Relaxed structures: PbSnSeTe

Biaxial strain was applied to PbSnSeTe in the (010) plane. Positive strain is tensile. Indices refer to the conventional cell of the ordered crystal (Amm2). The atoms and the rest of the lattice relaxed, so that the only stress is the imposed one.

PbSnSeTe (Amm2), relaxed in r2SCAN+rVV10 (VASP):
{"group": "Amm2", "cell": {"a": 4.477, "b": 4.401, "c": 12.205}, "sites": [["Pb", "2b", 0.5, 0, 0.6207], ["Se", "2a", 0, 0, 0.1446], ["Sn", "2a", 0, 0, 0.3637], ["Te", "2b", 0.5, 0, 0.871]]}

PbSnSeTe (Amm2), relaxed in rev-vdW-DF2 (Quantum ESPRESSO):
{"group": "Amm2", "cell": {"a": 4.515, "b": 4.396, "c": 12.201}, "sites": [["Pb", "2b", 0.5, 0, 0.6216], ["Se", "2a", 0, 0, 0.1411], ["Sn", "2a", 0, 0, 0.3631], ["Te", "2b", 0.5, 0, 0.8742]]}

PbSnSeTe (Amm2), relaxed in LDA (GPAW):
{"group": "Amm2", "cell": {"a": 4.392, "b": 4.304, "c": 11.83}, "sites": [["Pb", "2b", 0.5, 0, 0.617], ["Se", "2a", 0, 0, 0.1419], ["Sn", "2a", 0, 0, 0.3665], ["Te", "2b", 0.5, 0, 0.8746]]}

PbSnSeTe (Amm2), -1% biaxial strain in the (010) plane, relaxed in r2SCAN+rVV10 (VASP):
{"group": "Amm2", "cell": {"a": 4.432, "b": 4.431, "c": 12.083}, "sites": [["Pb", "2b", 0.5, 0, 0.619], ["Se", "2a", 0, 0, 0.1446], ["Sn", "2a", 0, 0, 0.3652], ["Te", "2b", 0.5, 0, 0.8713]]}

PbSnSeTe (Amm2), -1% biaxial strain in the (010) plane, relaxed in rev-vdW-DF2 (Quantum ESPRESSO):
{"group": "Amm2", "cell": {"a": 4.47, "b": 4.426, "c": 12.08}, "sites": [["Pb", "2b", 0.5, 0, 0.6199], ["Se", "2a", 0, 0, 0.1412], ["Sn", "2a", 0, 0, 0.3647], ["Te", "2b", 0.5, 0, 0.8743]]}

PbSnSeTe (Amm2), -1% biaxial strain in the (010) plane, relaxed in LDA (GPAW):
{"group": "Amm2", "cell": {"a": 4.348, "b": 4.337, "c": 11.712}, "sites": [["Pb", "2b", 0.5, 0, 0.6157], ["Se", "2a", 0, 0, 0.1417], ["Sn", "2a", 0, 0, 0.3679], ["Te", "2b", 0.5, 0, 0.8747]]}

PbSnSeTe (Amm2), +1% biaxial strain in the (010) plane, relaxed in r2SCAN+rVV10 (VASP):
{"group": "Amm2", "cell": {"a": 4.522, "b": 4.373, "c": 12.327}, "sites": [["Pb", "2b", 0.5, 0, 0.6226], ["Se", "2a", 0, 0, 0.1446], ["Sn", "2a", 0, 0, 0.3622], ["Te", "2b", 0.5, 0, 0.8707]]}

PbSnSeTe (Amm2), +1% biaxial strain in the (010) plane, relaxed in rev-vdW-DF2 (Quantum ESPRESSO):
{"group": "Amm2", "cell": {"a": 4.56, "b": 4.359, "c": 12.324}, "sites": [["Pb", "2b", 0.5, 0, 0.6234], ["Se", "2a", 0, 0, 0.141], ["Sn", "2a", 0, 0, 0.3612], ["Te", "2b", 0.5, 0, 0.8745]]}

PbSnSeTe (Amm2), +1% biaxial strain in the (010) plane, relaxed in LDA (GPAW):
{"group": "Amm2", "cell": {"a": 4.436, "b": 4.272, "c": 11.949}, "sites": [["Pb", "2b", 0.5, 0, 0.6186], ["Se", "2a", 0, 0, 0.1419], ["Sn", "2a", 0, 0, 0.365], ["Te", "2b", 0.5, 0, 0.8745]]}

PbSnSeTe (Amm2), +2% biaxial strain in the (010) plane, relaxed in r2SCAN+rVV10 (VASP):
{"group": "Amm2", "cell": {"a": 4.566, "b": 4.346, "c": 12.449}, "sites": [["Pb", "2b", 0.5, 0, 0.6244], ["Se", "2a", 0, 0, 0.1447], ["Sn", "2a", 0, 0, 0.3605], ["Te", "2b", 0.5, 0, 0.8704]]}

PbSnSeTe (Amm2), +2% biaxial strain in the (010) plane, relaxed in rev-vdW-DF2 (Quantum ESPRESSO):
{"group": "Amm2", "cell": {"a": 4.605, "b": 4.333, "c": 12.446}, "sites": [["Pb", "2b", 0.5, 0, 0.6253], ["Se", "2a", 0, 0, 0.1409], ["Sn", "2a", 0, 0, 0.3596], ["Te", "2b", 0.5, 0, 0.8741]]}

PbSnSeTe (Amm2), +2% biaxial strain in the (010) plane, relaxed in LDA (GPAW):
{"group": "Amm2", "cell": {"a": 4.48, "b": 4.236, "c": 12.067}, "sites": [["Pb", "2b", 0.5, 0, 0.6206], ["Se", "2a", 0, 0, 0.1416], ["Sn", "2a", 0, 0, 0.3629], ["Te", "2b", 0.5, 0, 0.8749]]}

PbSnSeTe (Amm2), +2% biaxial strain in the (010) plane, other dimensions held, relaxed in r2SCAN+rVV10 (VASP):
{"group": "Amm2", "cell": {"a": 4.566, "b": 4.401, "c": 12.449}, "sites": [["Pb", "2b", 0.5, 0, 0.625], ["Se", "2a", 0, 0, 0.1446], ["Sn", "2a", 0, 0, 0.3603], ["Te", "2b", 0.5, 0, 0.87]]}

PbSnSeTe (Amm2), +2% biaxial strain in the (010) plane, other dimensions held, relaxed in rev-vdW-DF2 (Quantum ESPRESSO):
{"group": "Amm2", "cell": {"a": 4.605, "b": 4.395, "c": 12.446}, "sites": [["Pb", "2b", 0.5, 0, 0.626], ["Se", "2a", 0, 0, 0.141], ["Sn", "2a", 0, 0, 0.3596], ["Te", "2b", 0.5, 0, 0.8734]]}

PbSnSeTe (Amm2), +2% biaxial strain in the (010) plane, other dimensions held, relaxed in LDA (GPAW):
{"group": "Amm2", "cell": {"a": 4.48, "b": 4.304, "c": 12.067}, "sites": [["Pb", "2b", 0.5, 0, 0.6215], ["Se", "2a", 0, 0, 0.1414], ["Sn", "2a", 0, 0, 0.3627], ["Te", "2b", 0.5, 0, 0.8743]]}
